Computed properties of MgCdBe2Te4 (P3m1)

MgCdBe2Te4 was built from MgCdHg2Te4 (P3m1; itself made from CdTe by substitution) by replacing Hg by Be.

How was it computed?
HSE06: hybrid DFT (VASP), gave the structure
r2SCAN: meta-GGA DFT (VASP), relaxed for itself
PET-OMat-S: machine-learned potential, relaxed for itself

Computing times, on virtual CPUs of a shared Intel Xeon server
Method | k-points | One run
HSE06 (VASP) | 4×4×1 | not given
r2SCAN (VASP) | 7×7×2 | not given
r2SCAN+D3(BJ) (GPAW) | 7×7×2 | 2.7 min on 2 CPUs
TASK (VASP) | 7×7×2 | not given
HSE12 (VASP) | 4×4×1 | not given
PET-OMat-S | n/a | under 1 s on 1 CPU
One run is the wall time to compute the 8-atom cell from scratch, at fixed geometry with those k-points, plus any analysis of its bands, orbitals and charges, which differs between methods. Semilocal runs correct the energies, forces and stresses of HSE06 (VASP) and HSE12 (VASP) for a coarse k-mesh, and a single run's time leaves them out.

Spin-orbit coupling is left out of the properties listed below, though the crystal holds Te. The HSE06 k-mesh is coarse, which can put its gap about 0.05 eV off.

Where are the atoms?
The crystal is trigonal (P3m1). Its primitive cell in POSCAR format:
MgCdBe2Te4
1.0
4.2438 0 0
-2.1219 3.6752 0
0 0 14.4005
Mg Cd Te Be
1 1 4 2
Direct
0.6667 0.3333 0.7384
0.3333 0.6667 0.0196
0.3333 0.6667 0.2141
0.6667 0.3333 0.436
0.3333 0.6667 0.6572
0.6667 0.3333 0.9302
0.6667 0.3333 0.266
0.3333 0.6667 0.4885

Mg has 4 Te at 2.72 to 2.76 Å; Be has 4 Te at 2.43 to 2.56 Å; Cd has 4 Te at 2.77 to 2.80 Å.

What is known of its stability?
At 0 K, PET-OMat-S finds a vibration that is very soft or unstable.

What does the calculation predict?
Band gap (eV): HSE06 gives 2.38, r2SCAN gives 2.04
Formation energy (eV/atom): HSE06 gives −0.554, r2SCAN gives −0.546, PET-OMat-S gives −0.433
Volume per atom (Å³): HSE06 gives 28.08, r2SCAN gives 28.33, PET-OMat-S gives 28.75
Harmonic-mean hole mass (m_e): HSE06 gives 0.36, r2SCAN gives 0.37

In HSE06 the gap is direct; the valence edge is mainly Te p; the conduction edge is mainly Te s and Be s. Local-orbital PBEsol+D3(BJ) in the program GPAW disagrees on the band gap, giving 1.39 eV.